Relaxed structures: Cu2HgSnSTe3

Hydrostatic pressure was applied to Cu2HgSnSTe3. The atoms and the lattice relaxed at each pressure.

Cu2HgSnSTe3 (Cm), relaxed in SG4 (VASP):
{"group": "Cm", "cell": {"a": 8.528, "b": 8.542, "c": 7.27, "beta": 125.29}, "sites": [["Cu", "4b", 0.0023, 0.2228, 0.9991], ["Hg", "2a", 0.0211, 0.5, 0.5343], ["S", "2a", 0.3972, 0.5, 0.797], ["Sn", "2a", 0.4947, 0.5, 0.5334], ["Te", "2a", 0.3979, 0, 0.8194], ["Te", "4b", 0.366, 0.2514, 0.2313]]}

Cu2HgSnSTe3 (Cm), relaxed in HSEsol (our DFT code):
{"group": "Cm", "cell": {"a": 8.494, "b": 8.567, "c": 7.252, "beta": 125.18}, "sites": [["Cu", "4b", 0.0007, 0.223, 0.9991], ["Hg", "2a", 0.0213, 0.5, 0.5328], ["S", "2a", 0.3966, 0.5, 0.789], ["Sn", "2a", 0.497, 0.5, 0.5324], ["Te", "2a", 0.3946, 0, 0.8139], ["Te", "4b", 0.3683, 0.2529, 0.2393]]}

Cu2HgSnSTe3 (Cm), at 1.5 GPa, relaxed in r2SCAN (our DFT code):
{"group": "Cm", "cell": {"a": 8.522, "b": 8.55, "c": 7.286, "beta": 125.21}, "sites": [["Cu", "4b", 0.001, 0.2237, 0.9995], ["Hg", "2a", 0.0225, 0.5, 0.5332], ["S", "2a", 0.3993, 0.5, 0.7962], ["Sn", "2a", 0.4956, 0.5, 0.5333], ["Te", "2a", 0.3958, 0, 0.8146], ["Te", "4b", 0.3662, 0.2526, 0.2344]]}

Cu2HgSnSTe3 (Cm), at 1.5 GPa, relaxed in PBEsol (our DFT code):
{"group": "Cm", "cell": {"a": 8.454, "b": 8.467, "c": 7.226, "beta": 125.2}, "sites": [["Cu", "4b", 0.0016, 0.2235, 0.9991], ["Hg", "2a", 0.0241, 0.5, 0.5354], ["S", "2a", 0.3975, 0.5, 0.7987], ["Sn", "2a", 0.4942, 0.5, 0.5325], ["Te", "2a", 0.3979, 0, 0.8176], ["Te", "4b", 0.3654, 0.2505, 0.2312]]}

Cu2HgSnSTe3 (Cm), at 1.5 GPa, relaxed in SG4 (VASP):
{"group": "Cm", "cell": {"a": 8.45, "b": 8.474, "c": 7.212, "beta": 125.32}, "sites": [["Cu", "4b", 0.0032, 0.2228, 0.9985], ["Hg", "2a", 0.0203, 0.5, 0.5353], ["S", "2a", 0.3958, 0.5, 0.7969], ["Sn", "2a", 0.4934, 0.5, 0.5328], ["Te", "2a", 0.3976, 0, 0.8206], ["Te", "4b", 0.3671, 0.251, 0.2312]]}

Cu2HgSnSTe3 (Cm), at 1.5 GPa, relaxed in HSE06 (our DFT code):
{"group": "Cm", "cell": {"a": 8.524, "b": 8.609, "c": 7.278, "beta": 125.23}, "sites": [["Cu", "4b", 0.0014, 0.2226, 0.9988], ["Hg", "2a", 0.0187, 0.5, 0.5323], ["S", "2a", 0.3959, 0.5, 0.787], ["Sn", "2a", 0.4971, 0.5, 0.5326], ["Te", "2a", 0.3942, 0, 0.8149], ["Te", "4b", 0.3695, 0.2536, 0.2402]]}

Cu2HgSnSTe3 (Cm), at 1.5 GPa, relaxed in HSEsol (our DFT code):
{"group": "Cm", "cell": {"a": 8.421, "b": 8.499, "c": 7.194, "beta": 125.19}, "sites": [["Cu", "4b", 0.0008, 0.2231, 0.9987], ["Hg", "2a", 0.0218, 0.5, 0.534], ["S", "2a", 0.3961, 0.5, 0.7896], ["Sn", "2a", 0.4964, 0.5, 0.532], ["Te", "2a", 0.3951, 0, 0.8151], ["Te", "4b", 0.3683, 0.2524, 0.2385]]}

Cu2HgSnSTe3 (Cm), at 3 GPa, relaxed in r2SCAN (our DFT code):
{"group": "Cm", "cell": {"a": 8.449, "b": 8.484, "c": 7.232, "beta": 125.21}, "sites": [["Cu", "4b", 0.0013, 0.2239, 0.999], ["Hg", "2a", 0.0228, 0.5, 0.5342], ["S", "2a", 0.3987, 0.5, 0.7964], ["Sn", "2a", 0.4947, 0.5, 0.5327], ["Te", "2a", 0.3959, 0, 0.8152], ["Te", "4b", 0.3665, 0.2521, 0.2341]]}

Cu2HgSnSTe3 (Cm), at 3 GPa, relaxed in PBEsol (our DFT code):
{"group": "Cm", "cell": {"a": 8.387, "b": 8.406, "c": 7.176, "beta": 125.22}, "sites": [["Cu", "4b", 0.0023, 0.2236, 0.9987], ["Hg", "2a", 0.0232, 0.5, 0.5359], ["S", "2a", 0.3965, 0.5, 0.7987], ["Sn", "2a", 0.4932, 0.5, 0.5323], ["Te", "2a", 0.3977, 0, 0.8183], ["Te", "4b", 0.3663, 0.2503, 0.2312]]}

Cu2HgSnSTe3 (Cm), at 3 GPa, relaxed in SG4 (VASP):
{"group": "Cm", "cell": {"a": 8.38, "b": 8.418, "c": 7.165, "beta": 125.45}, "sites": [["Cu", "4b", 0.0054, 0.2225, 0.9976], ["Hg", "2a", 0.016, 0.5, 0.5353], ["S", "2a", 0.3931, 0.5, 0.7962], ["Sn", "2a", 0.4909, 0.5, 0.5328], ["Te", "2a", 0.3968, 0, 0.8228], ["Te", "4b", 0.37, 0.2511, 0.2313]]}

Cu2HgSnSTe3 (Cm), at 3 GPa, relaxed in HSE06 (our DFT code):
{"group": "Cm", "cell": {"a": 8.451, "b": 8.541, "c": 7.22, "beta": 125.26}, "sites": [["Cu", "4b", 0.0016, 0.2226, 0.9983], ["Hg", "2a", 0.0188, 0.5, 0.5335], ["S", "2a", 0.3952, 0.5, 0.7875], ["Sn", "2a", 0.4964, 0.5, 0.5321], ["Te", "2a", 0.3946, 0, 0.8163], ["Te", "4b", 0.3697, 0.253, 0.2394]]}

Cu2HgSnSTe3 (Cm), at 3 GPa, relaxed in HSEsol (our DFT code):
{"group": "Cm", "cell": {"a": 8.358, "b": 8.44, "c": 7.143, "beta": 125.22}, "sites": [["Cu", "4b", 0.0011, 0.2232, 0.9982], ["Hg", "2a", 0.0217, 0.5, 0.5348], ["S", "2a", 0.3956, 0.5, 0.79], ["Sn", "2a", 0.4957, 0.5, 0.5316], ["Te", "2a", 0.3955, 0, 0.8163], ["Te", "4b", 0.3685, 0.252, 0.2379]]}

Cu2HgSnSTe3 (Cm), at 4.5 GPa, relaxed in r2SCAN (our DFT code):
{"group": "Cm", "cell": {"a": 8.383, "b": 8.426, "c": 7.187, "beta": 125.23}, "sites": [["Cu", "4b", 0.0018, 0.2239, 0.9986], ["Hg", "2a", 0.022, 0.5, 0.5348], ["S", "2a", 0.3978, 0.5, 0.7965], ["Sn", "2a", 0.4937, 0.5, 0.5324], ["Te", "2a", 0.3959, 0, 0.8162], ["Te", "4b", 0.3673, 0.2519, 0.234]]}

Cu2HgSnSTe3 (Cm), at 4.5 GPa, relaxed in PBEsol (our DFT code):
{"group": "Cm", "cell": {"a": 8.323, "b": 8.354, "c": 7.132, "beta": 125.29}, "sites": [["Cu", "4b", 0.0038, 0.2234, 0.998], ["Hg", "2a", 0.0207, 0.5, 0.5364], ["S", "2a", 0.3947, 0.5, 0.7984], ["Sn", "2a", 0.4913, 0.5, 0.5319], ["Te", "2a", 0.397, 0, 0.8197], ["Te", "4b", 0.3682, 0.2502, 0.2312]]}

Cu2HgSnSTe3 (Cm), at 4.5 GPa, relaxed in SG4 (VASP):
{"group": "Cm", "cell": {"a": 8.309, "b": 8.368, "c": 7.108, "beta": 125.57}, "sites": [["Cu", "4b", 0.4845, 0.2786, 0.9959], ["Hg", "2a", 0.03, 0, 0.5333], ["S", "2a", 0.408, 0.5, 0.7944], ["Sn", "2a", 0.0481, 0.5, 0.5331], ["Te", "2a", 0.4331, 0, 0.8276], ["Te", "4b", 0.3546, 0.2482, 0.2324]]}

Cu2HgSnSTe3 (Cm), at 4.5 GPa, relaxed in HSE06 (our DFT code):
{"group": "Cm", "cell": {"a": 8.386, "b": 8.482, "c": 7.17, "beta": 125.3}, "sites": [["Cu", "4b", 0.0022, 0.2225, 0.9978], ["Hg", "2a", 0.018, 0.5, 0.5343], ["S", "2a", 0.3942, 0.5, 0.7877], ["Sn", "2a", 0.4955, 0.5, 0.5317], ["Te", "2a", 0.3949, 0, 0.8179], ["Te", "4b", 0.3703, 0.2526, 0.2388]]}

Cu2HgSnSTe3 (Cm), at 4.5 GPa, relaxed in HSEsol (our DFT code):
{"group": "Cm", "cell": {"a": 8.297, "b": 8.387, "c": 7.099, "beta": 125.24}, "sites": [["Cu", "4b", 0.0017, 0.2231, 0.9977], ["Hg", "2a", 0.0206, 0.5, 0.5354], ["S", "2a", 0.3947, 0.5, 0.7902], ["Sn", "2a", 0.4948, 0.5, 0.5313], ["Te", "2a", 0.3956, 0, 0.8177], ["Te", "4b", 0.3693, 0.2517, 0.2375]]}
